Relaxed structures: TiW2CN2

In TiW2CN2, one W atom in 8 was replaced by Mn, Mo or Bi. All runs used one cell of 24 atoms, in which the atoms and the lattice relaxed.

TiW2CN2 (P-6m2), relaxed in r2SCAN+rVV10:
{"group": "P-6m2", "cell": {"a": 2.873, "c": 8.4}, "sites": [["C", "1c", "1/3", "2/3", 0], ["N", "2h", "1/3", "2/3", 0.3302], ["Ti", "1f", "2/3", "1/3", 0.5], ["W", "2i", "2/3", "1/3", 0.1679]]}

Mn substituting for W in TiW2CN2 (P-6m2), 1 in 8, relaxed in PBEsol (doubtful):
{"group": "P3m1", "cell": {"a": 5.699, "c": 8.308}, "sites": [["C", "1b", "1/3", "2/3", 0.9982], ["C", "3d", 0.3301, 0.165, 0.998], ["Mn", "1a", 0, 0, 0.8312], ["N", "1b", "1/3", "2/3", 0.3317], ["N", "1b", "1/3", "2/3", 0.6695], ["N", "3d", 0.3319, 0.166, 0.3309], ["N", "3d", 0.3323, 0.1661, 0.6709], ["Ti", "1a", 0, 0, 0.5053], ["Ti", "3d", 0.0009, 0.5004, 0.5009], ["W", "1a", 0, 0, 0.1662], ["W", "3d", 0.5003, 0.0006, 0.1673], ["W", "3d", 0.5008, 0.0017, 0.8313]]}

Mn substituting for W in TiW2CN2 (P-6m2), 1 in 8, relaxed in r2SCAN+rVV10 (doubtful):
{"group": "P3m1", "cell": {"a": 5.716, "c": 8.338}, "sites": [["C", "1b", "1/3", "2/3", 0.9981], ["C", "3d", 0.3309, 0.1654, 0.9984], ["Mn", "1a", 0, 0, 0.8306], ["N", "1b", "1/3", "2/3", 0.3311], ["N", "1b", "1/3", "2/3", 0.6702], ["N", "3d", 0.3319, 0.1659, 0.33], ["N", "3d", 0.3323, 0.1661, 0.6719], ["Ti", "1a", 0, 0, 0.5052], ["Ti", "3d", 0.0007, 0.5004, 0.5008], ["W", "1a", 0, 0, 0.1653], ["W", "3d", 0.5003, 0.0006, 0.167], ["W", "3d", 0.5009, 0.0018, 0.8317]]}

Mo substituting for W in TiW2CN2 (P-6m2), 1 in 8, relaxed in PBEsol:
{"group": "P3m1", "cell": {"a": 5.73, "c": 8.362}, "sites": [["C", "1b", "1/3", "2/3", 0.9996], ["C", "3d", 0.3338, 0.1669, 0.0001], ["Mo", "1a", 0, 0, 0.8314], ["N", "1b", "1/3", "2/3", 0.3312], ["N", "1b", "1/3", "2/3", 0.6692], ["N", "3d", 0.3331, 0.1665, 0.331], ["N", "3d", 0.3351, 0.1675, 0.6687], ["Ti", "1a", 0, 0, 0.501], ["Ti", "3d", 0, 0.5, 0.5001], ["W", "1a", 0, 0, 0.1682], ["W", "3d", 0.0001, 0.5, 0.1684], ["W", "3d", 0.5004, 0.0008, 0.8315]]}

Mo substituting for W in TiW2CN2 (P-6m2), 1 in 8, relaxed in r2SCAN+rVV10:
{"group": "P3m1", "cell": {"a": 5.746, "c": 8.393}, "sites": [["C", "1b", "1/3", "2/3", 0.9996], ["C", "3d", 0.3341, 0.167, 0.0003], ["Mo", "1a", 0, 0, 0.8319], ["N", "1b", "1/3", "2/3", 0.3304], ["N", "1b", "1/3", "2/3", 0.67], ["N", "3d", 0.3331, 0.1666, 0.3303], ["N", "3d", 0.3354, 0.1677, 0.6693], ["Ti", "1a", 0, 0, 0.501], ["Ti", "3d", 0, 0.5, 0.5001], ["W", "1a", 0, 0, 0.1678], ["W", "3d", 0.0001, 0.5, 0.1679], ["W", "3d", 0.5005, 0.0009, 0.8319]]}

Bi substituting for W in TiW2CN2 (P-6m2), 1 in 8, relaxed in PBEsol:
{"group": "P3m1", "cell": {"a": 5.819, "c": 8.44}, "sites": [["Bi", "1a", 0, 0, 0.8289], ["C", "1b", "1/3", "2/3", 0.9993], ["C", "3d", 0.3516, 0.1758, 0.0134], ["N", "1b", "1/3", "2/3", 0.3316], ["N", "1b", "1/3", "2/3", 0.6729], ["N", "3d", 0.335, 0.1675, 0.3313], ["N", "3d", 0.361, 0.1805, 0.652], ["Ti", "1a", 0, 0, 0.4966], ["Ti", "3d", 0.5005, 0.0011, 0.5005], ["W", "1a", 0, 0, 0.173], ["W", "3d", 0.5002, 0.0003, 0.8314], ["W", "3d", 0.5013, 0.0026, 0.1706]]}

Bi substituting for W in TiW2CN2 (P-6m2), 1 in 8, relaxed in r2SCAN+rVV10:
{"group": "P3m1", "cell": {"a": 5.835, "c": 8.467}, "sites": [["Bi", "1a", 0, 0, 0.8287], ["C", "1b", "1/3", "2/3", 0.9991], ["C", "3d", 0.3507, 0.1754, 0.0137], ["N", "1b", "1/3", "2/3", 0.3311], ["N", "1b", "1/3", "2/3", 0.6734], ["N", "3d", 0.3351, 0.1676, 0.3309], ["N", "3d", 0.3603, 0.1801, 0.6523], ["Ti", "1a", 0, 0, 0.4964], ["Ti", "3d", 0.0002, 0.5001, 0.5007], ["W", "1a", 0, 0, 0.1726], ["W", "3d", 0.5, 0.0001, 0.8318], ["W", "3d", 0.5014, 0.0029, 0.1702]]}
